Relaxed structures: Ir4Ag3

In Ir4Ag3, every Ir atom was replaced by Co or Pt. Each began in the structure of Ir4Ag3, and the atoms and the lattice relaxed within its symmetry.

Ir4Ag3 (I4/mmm), relaxed in r2SCAN:
{"group": "I4/mmm", "cell": {"a": 2.752, "c": 28.718}, "sites": [["Ag", "2a", 0, 0, 0], ["Ag", "4e", 0, 0, 0.2884], ["Ir", "4e", 0, 0, 0.1363], ["Ir", "4e", 0, 0, 0.4243]]}

Co4Ag3 (I4/mmm), spin-polarized, relaxed in r2SCAN (doubtful: it relaxed to a cell whose proportions differ from the given one's by over 8%):
{"group": "I4/mmm", "cell": {"a": 2.853, "c": 23.813}, "sites": [["Ag", "2a", 0, 0, 0], ["Ag", "4e", 0, 0, 0.2939], ["Co", "4e", 0, 0, 0.1272], ["Co", "4e", 0, 0, 0.4217]]}

Co4Ag3 (I4/mmm), held on the lattice of Ir4Ag3, spin-polarized, relaxed in PBEsol:
{"group": "I4/mmm", "cell": {"a": 2.738, "c": 28.345}, "sites": [["Ag", "2a", 0, 0, 0], ["Ag", "4e", 0, 0, 0.2966], ["Co", "4e", 0, 0, 0.1258], ["Co", "4e", 0, 0, 0.423]]}

Co4Ag3 (I4/mmm), held on the lattice of Ir4Ag3, spin-polarized, relaxed in r2SCAN:
{"group": "I4/mmm", "cell": {"a": 2.752, "c": 28.713}, "sites": [["Ag", "2a", 0, 0, 0], ["Ag", "4e", 0, 0, 0.2962], ["Co", "4e", 0, 0, 0.1251], ["Co", "4e", 0, 0, 0.4222]]}
